Relaxed structures: Ge7Si9

In Ge7Si9, every Si atom was replaced by C or Sn. Each began in the structure of Ge7Si9, and the atoms and the lattice relaxed within its symmetry.

Ge7Si9 (P3m1), relaxed in r2SCAN (our DFT code):
{"group": "P3m1", "cell": {"a": 3.897, "c": 25.752}, "sites": [["Ge", "1a", 0, 0, 0.1397], ["Ge", "1a", 0, 0, 0.2355], ["Ge", "1a", 0, 0, 0.7337], ["Ge", "1a", 0, 0, 0.889], ["Ge", "1a", 0, 0, 0.9847], ["Ge", "1c", "2/3", "1/3", 0.3606], ["Ge", "1c", "2/3", "1/3", 0.5161], ["Si", "1a", 0, 0, 0.3925], ["Si", "1a", 0, 0, 0.4842], ["Si", "1a", 0, 0, 0.6397], ["Si", "1c", "2/3", "1/3", 0.0163], ["Si", "1c", "2/3", "1/3", 0.1081], ["Si", "1c", "2/3", "1/3", 0.2669], ["Si", "1c", "2/3", "1/3", 0.6101], ["Si", "1c", "2/3", "1/3", 0.7656], ["Si", "1c", "2/3", "1/3", 0.8574]]}

Ge7Si9 (P3m1), relaxed in PBEsol (our DFT code):
{"group": "P3m1", "cell": {"a": 3.893, "c": 25.698}, "sites": [["Ge", "1a", 0, 0, 0.1397], ["Ge", "1a", 0, 0, 0.2355], ["Ge", "1a", 0, 0, 0.7336], ["Ge", "1a", 0, 0, 0.8889], ["Ge", "1a", 0, 0, 0.9847], ["Ge", "1c", "2/3", "1/3", 0.3607], ["Ge", "1c", "2/3", "1/3", 0.5162], ["Si", "1a", 0, 0, 0.3925], ["Si", "1a", 0, 0, 0.4843], ["Si", "1a", 0, 0, 0.6397], ["Si", "1c", "2/3", "1/3", 0.0163], ["Si", "1c", "2/3", "1/3", 0.1081], ["Si", "1c", "2/3", "1/3", 0.2669], ["Si", "1c", "2/3", "1/3", 0.6102], ["Si", "1c", "2/3", "1/3", 0.7655], ["Si", "1c", "2/3", "1/3", 0.8573]]}

Ge7Si9 (P3m1), relaxed in N12 (VASP):
{"group": "P3m1", "cell": {"a": 3.862, "c": 25.494}, "sites": [["Ge", "1a", 0, 0, 0.1395], ["Ge", "1a", 0, 0, 0.236], ["Ge", "1a", 0, 0, 0.7334], ["Ge", "1a", 0, 0, 0.8881], ["Ge", "1a", 0, 0, 0.9845], ["Ge", "1c", "2/3", "1/3", 0.3614], ["Ge", "1c", "2/3", "1/3", 0.5164], ["Si", "1a", 0, 0, 0.3933], ["Si", "1a", 0, 0, 0.4845], ["Si", "1a", 0, 0, 0.6393], ["Si", "1c", "2/3", "1/3", 0.0163], ["Si", "1c", "2/3", "1/3", 0.1077], ["Si", "1c", "2/3", "1/3", 0.2675], ["Si", "1c", "2/3", "1/3", 0.6104], ["Si", "1c", "2/3", "1/3", 0.7652], ["Si", "1c", "2/3", "1/3", 0.8565]]}

Ge7C9 (P3m1), unstable to distortion according to a learned potential, relaxed in PBEsol (our DFT code):
{"group": "P3m1", "cell": {"a": 3.14, "c": 21.232}, "sites": [["C", "1a", 0, 0, 0.4088], ["C", "1a", 0, 0, 0.4833], ["C", "1a", 0, 0, 0.6347], ["C", "1c", "2/3", "1/3", 0.0229], ["C", "1c", "2/3", "1/3", 0.0971], ["C", "1c", "2/3", "1/3", 0.2813], ["C", "1c", "2/3", "1/3", 0.6113], ["C", "1c", "2/3", "1/3", 0.7626], ["C", "1c", "2/3", "1/3", 0.837], ["Ge", "1a", 0, 0, 0.1325], ["Ge", "1a", 0, 0, 0.2483], ["Ge", "1a", 0, 0, 0.728], ["Ge", "1a", 0, 0, 0.8724], ["Ge", "1a", 0, 0, 0.9876], ["Ge", "1c", "2/3", "1/3", 0.3742], ["Ge", "1c", "2/3", "1/3", 0.518]]}

Ge7Sn9 (P3m1), relaxed in PBEsol (our DFT code):
{"group": "P3m1", "cell": {"a": 4.351, "c": 28.647}, "sites": [["Ge", "1a", 0, 0, 0.1439], ["Ge", "1a", 0, 0, 0.2305], ["Ge", "1a", 0, 0, 0.7372], ["Ge", "1a", 0, 0, 0.8971], ["Ge", "1a", 0, 0, 0.9837], ["Ge", "1c", "2/3", "1/3", 0.3537], ["Ge", "1c", "2/3", "1/3", 0.5134], ["Sn", "1a", 0, 0, 0.3839], ["Sn", "1a", 0, 0, 0.4832], ["Sn", "1a", 0, 0, 0.6449], ["Sn", "1c", "2/3", "1/3", 0.0142], ["Sn", "1c", "2/3", "1/3", 0.1133], ["Sn", "1c", "2/3", "1/3", 0.2609], ["Sn", "1c", "2/3", "1/3", 0.6057], ["Sn", "1c", "2/3", "1/3", 0.7676], ["Sn", "1c", "2/3", "1/3", 0.8669]]}

Ge7Sn9 (P3m1), relaxed in N12 (VASP):
{"group": "P3m1", "cell": {"a": 4.362, "c": 28.732}, "sites": [["Ge", "1a", 0, 0, 0.144], ["Ge", "1a", 0, 0, 0.2304], ["Ge", "1a", 0, 0, 0.7371], ["Ge", "1a", 0, 0, 0.8972], ["Ge", "1a", 0, 0, 0.9836], ["Ge", "1c", "2/3", "1/3", 0.3535], ["Ge", "1c", "2/3", "1/3", 0.5136], ["Sn", "1a", 0, 0, 0.3838], ["Sn", "1a", 0, 0, 0.4832], ["Sn", "1a", 0, 0, 0.6448], ["Sn", "1c", "2/3", "1/3", 0.014], ["Sn", "1c", "2/3", "1/3", 0.1134], ["Sn", "1c", "2/3", "1/3", 0.2607], ["Sn", "1c", "2/3", "1/3", 0.6059], ["Sn", "1c", "2/3", "1/3", 0.7676], ["Sn", "1c", "2/3", "1/3", 0.867]]}
